Relaxed structures: Mn3Co5

Biaxial strain was applied to Mn3Co5 in the (001) plane. Positive strain is tensile. Indices refer to the conventional cell of the ordered crystal (Pmm2). On the hexagonal axes of the simpler crystal in which Co and Mn aren't told apart, (001) is of the type {10-10}. The atoms and the rest of the lattice relaxed, so that the only stress is the imposed one.

Mn3Co5 (Pmm2), +1.5% biaxial strain in the (001) plane, spin-polarized, relaxed in PBEsol (VASP):
{"group": "Pmm2", "cell": {"a": 2.456, "b": 7.884, "c": 4.212}, "sites": [["Co", "1a", 0, 0, 0.1692], ["Co", "1b", 0, 0.5, 0.1629], ["Co", "1c", 0.5, 0, 0.6678], ["Co", "2g", 0, 0.2535, 0.8334], ["Mn", "1d", 0.5, 0.5, 0.6624], ["Mn", "2h", 0.5, 0.2521, 0.3354]]}

Mn3Co5 (Pmm2), +3% biaxial strain in the (001) plane, spin-polarized, relaxed in PBEsol (VASP):
{"group": "Pmm2", "cell": {"a": 2.492, "b": 8.001, "c": 4.176}, "sites": [["Co", "1a", 0, 0, 0.1714], ["Co", "1b", 0, 0.5, 0.1637], ["Co", "1c", 0.5, 0, 0.6698], ["Co", "2g", 0, 0.254, 0.832], ["Mn", "1d", 0.5, 0.5, 0.6634], ["Mn", "2h", 0.5, 0.2527, 0.3338]]}

Mn3Co5 (Pmm2), +4.5% biaxial strain in the (001) plane, spin-polarized, relaxed in PBEsol (VASP) (doubtful):
{"group": "Pmm2", "cell": {"a": 2.528, "b": 8.117, "c": 4.142}, "sites": [["Co", "1a", 0, 0, 0.175], ["Co", "1b", 0, 0.5, 0.1648], ["Co", "1c", 0.5, 0, 0.6739], ["Co", "2g", 0, 0.2534, 0.8293], ["Mn", "1d", 0.5, 0.5, 0.6664], ["Mn", "2h", 0.5, 0.253, 0.3307]]}

Mn3Co5 (Pmm2), +4.5% biaxial strain in the (001) plane, other dimensions held, spin-polarized, relaxed in PBEsol (VASP) (doubtful):
{"group": "Pmm2", "cell": {"a": 2.528, "b": 8.117, "c": 4.25}, "sites": [["Co", "1a", 0, 0, 0.1742], ["Co", "1b", 0, 0.5, 0.1639], ["Co", "1c", 0.5, 0, 0.6721], ["Co", "2g", 0, 0.2536, 0.8302], ["Mn", "1d", 0.5, 0.5, 0.6653], ["Mn", "2h", 0.5, 0.2533, 0.332]]}
